Relaxed structures: LiCoO2

Films of LiCoO2 with (110) faces were cut to different thicknesses. Each has the bulk's composition, and bare surfaces. The in-plane lattice was held at the bulk's, and all atoms relaxed.

The (110) surface of LiCoO2 (P4/mmm), 4.2 Å film, spin-polarized, relaxed in PBE (VASP):
8
Lattice="3.7765 0 0 0 4.1615 0 0 0 15.0858" pbc="T T F"
O 0 0 6.273
Li 0 2.081 6.411
Co 1.888 0 6.479
O 1.888 2.081 6.615
O 1.888 0 8.471
Co 1.888 2.081 8.607
Li 0 0 8.675
O 0 2.081 8.813

The (110) surface of LiCoO2 (P4/mmm), 6.3 Å film, spin-polarized, relaxed in PBE (VASP):
12
Lattice="3.7765 0 0 0 4.1615 0 0 0 17.1715" pbc="T T F"
O 0 0 6.285
Co 1.888 0 6.459
Li 0 2.081 6.519
O 1.888 2.081 6.677
Li 0 0 8.586
O 1.888 0 8.586
O 0 2.081 8.586
Co 1.888 2.081 8.586
O 1.888 2.081 10.495
Co 1.888 0 10.712
Li 0 2.081 10.653
O 0 0 10.886

The (110) surface of LiCoO2 (P4/mmm), 8.3 Å film, spin-polarized, relaxed in PBE (VASP):
16
Lattice="3.7765 0 0 0 4.1615 0 0 0 19.2573" pbc="T T F"
O 0 0 6.319
Co 1.888 0 6.492
Li 0 2.081 6.526
O 1.888 2.081 6.69
Li 0 0 8.626
O 0 2.081 8.594
Co 1.888 2.081 8.58
O 1.888 0 8.662
Li 0 2.081 10.631
O 1.888 2.081 10.595
O 0 0 10.664
Co 1.888 0 10.677
O 1.888 0 12.567
Li 0 0 12.732
Co 1.888 2.081 12.765
O 0 2.081 12.938
